Crystal record: La4GeP (P4/mmm)

This crystal was built from Ba4GeP (P4/mmm) by replacing Ba by La.

How was it computed?
The geometry is from r2SCAN (our DFT code, 500 eV cutoff) under symmetry constraints. Values from PBEsol (our DFT code) follow a separate relaxation.

Computing times, on virtual CPUs of a shared AMD EPYC server
Method | k-points | One run
r2SCAN (our DFT code) | 8×8×6 | 53 s on 1 CPU
PBEsol (our DFT code) | 8×8×6 | 34 s on 1 CPU
MS-PBEl (VASP) | 8×8×6 | not given
SCAN (VASP) | 8×8×6 | not given
HSE06 (our DFT code) | 7×7×5 | 36 s on 6 CPUs
One run is the wall time to compute the 6-atom cell from scratch, at fixed geometry with those k-points, plus any analysis of its bands, orbitals and charges, which differs between methods.

The formation energy's elemental references include orthorhombic P. The plasma energy is the unscreened one, from the bands' slopes on the Fermi surface, which was sampled on a fine grid of its own, and not on the k-mesh. It is not the plasmon's energy, which is shifted by transitions between bands. Among metals that have been measured, Drude fits to optical data mostly come within 10% of such values for simple and noble metals. They are up to about 40% lower for transition metals and their compounds, and lower still for strongly correlated ones. The mean over directions is a root mean square. The resistivity is only the part that phonons cause in a perfect, ordered crystal, by the Boltzmann equation with harmonic phonons and no thermal expansion. In tests, half of 74 compounds measured 1.1 to 2 times r2SCAN's value, or 1.2 to 2.1 times PBEsol's, in part from their defects. A quarter measured more, carbides often several times as much, and a few about a third less than was computed. The mean over directions is the inverse of the mean conductivity, and is near a polycrystal's value.

Where are the atoms?
The crystal is tetragonal (P4/mmm). Its primitive cell in extended XYZ format, in Å:
6
Lattice="5.0692 0 0 0 5.0692 0 0 0 7.1698" pbc="T T T"
P 2.535 2.535 3.585
Ge 0 0 0
La 0 2.535 1.832
La 0 2.535 5.338
La 2.535 0 1.832
La 2.535 0 5.338

What is known of its stability?
At 0 K, r2SCAN finds no imaginary vibration in a supercell of 48 atoms.

What does the calculation predict?
Property | Method and value
Formation energy (eV/atom) | r2SCAN gives −0.894, PBEsol gives −0.771
Volume per atom (Å³) | r2SCAN gives 30.71, PBEsol gives 29.28
Resistivity from phonons at 300 K (mean over directions), in μΩ cm | r2SCAN gives 33.5, PBEsol gives 39.4
Drude plasma energy (mean over directions), in eV | r2SCAN gives 3.06, PBEsol gives 3.15

It has no band gap in r2SCAN, and the states at the Fermi level are mainly La d. It has none in HSE06 either.